Crystal record: NiAuSi2 (Pmn21)

NiAuSi2 was built from CoAuSi2 (Pmn21; itself made from NiSi by substitution) by replacing Co by Ni.

Structure relaxed by PBE in the program VASP. Relaxed separately: the machine-learned potential PET-OMat-S.

Computing times, on virtual CPUs of a shared server
Method | k-points | One run
PBE (VASP) | 10×7×6 | 94 s on 2 CPUs
r2SCAN (VASP) | 10×7×6 | 5 min on 4 CPUs
PET-OMat-S | n/a | under 1 s on 1 CPU
One run is the wall time to compute the 8-atom cell from scratch, at fixed geometry with those k-points, plus any analysis of its bands, orbitals and charges, which differs between methods.

A machine-learned potential finds that this structure, once disturbed, distorts and gains at least 23 meV per atom. The density of states is a broadened average over interpolated bands, and can be 20% or more from the value at the Fermi level itself. The properties listed below are for a state with no moment on Ni.

The crystal is orthorhombic, Pmn21 (No. 31), with a = 3.542 Å, b = 5.874 Å, c = 5.808 Å. Its sites are Si 2a (0, 0.894, 0.446), 2a (0, 0.412, 0.083); Ni 2a (0, 0.710, 0.807); Au 2a (0, 0.244, 0.664).

Formation energy (eV/atom): PBE gives −0.093, PET-OMat-S gives −0.090
Volume per atom (Å³): PBE gives 15.11, PET-OMat-S gives 15.08
Density of states at E_F (states/eV per atom): PBE gives 0.36

It has no band gap in PBE.

At 0 K, PET-OMat-S finds it unstable against strain.